Monoclinic Ti3VS8 from first principles

This crystal was built from Hf3VS8 (P2/m; itself made from HfS2 by substitution) by replacing Hf by Ti.

Method
Structure relaxed by PBE+D3(BJ) in the program GPAW. Also run on that structure: LDA (VASP).

Computing times, on virtual CPUs of a shared server
Method | k-points | One run
PBE+D3(BJ) (GPAW) | 6×9×3 | 3.8 min on 8 CPUs
LDA (VASP) | 6×9×3 | not given
One run is the wall time to compute the 12-atom cell from scratch, at fixed geometry with those k-points, plus any analysis of its bands, orbitals and charges, which differs between methods.

The density of states is a broadened average over interpolated bands, and can be 20% or more from the value at the Fermi level itself. The formation energy's elemental references include the S8 molecule. The spins were started parallel, and another order may lie lower.

Properties
Property | PBE+D3(BJ) | LDA
Formation energy (eV/atom) | −1.302 | n/a
Spin moment per atom (μB) | 0.07 | 0.01
Volume per atom (Å³) | 17.45 | n/a
Density of states within 0.4 eV of E_F (states/eV per atom) | 0.38 | 0.42

It has no band gap in PBE+D3(BJ), and the states at the Fermi level are mainly V d, Ti d and S p.

Structure
data_Ti3VS8
_symmetry_space_group_name_H-M 'P2/m'
_symmetry_Int_Tables_number 10
_cell_length_a 5.741
_cell_length_b 3.313
_cell_length_c 11.006
_cell_angle_alpha 90
_cell_angle_beta 90
_cell_angle_gamma 90
loop_
_atom_site_label
_atom_site_fract_x
_atom_site_fract_y
_atom_site_fract_z
S1 0.1608 0.5 0.6292
S2 0.6669 0 0.1318
S3 0.1667 0.5 0.1317
S4 0.3291 0 0.3693
V1 0 0 0.5
Ti1 0 0 0
Ti2 0.5 0.5 0
Ti3 0.5 0.5 0.5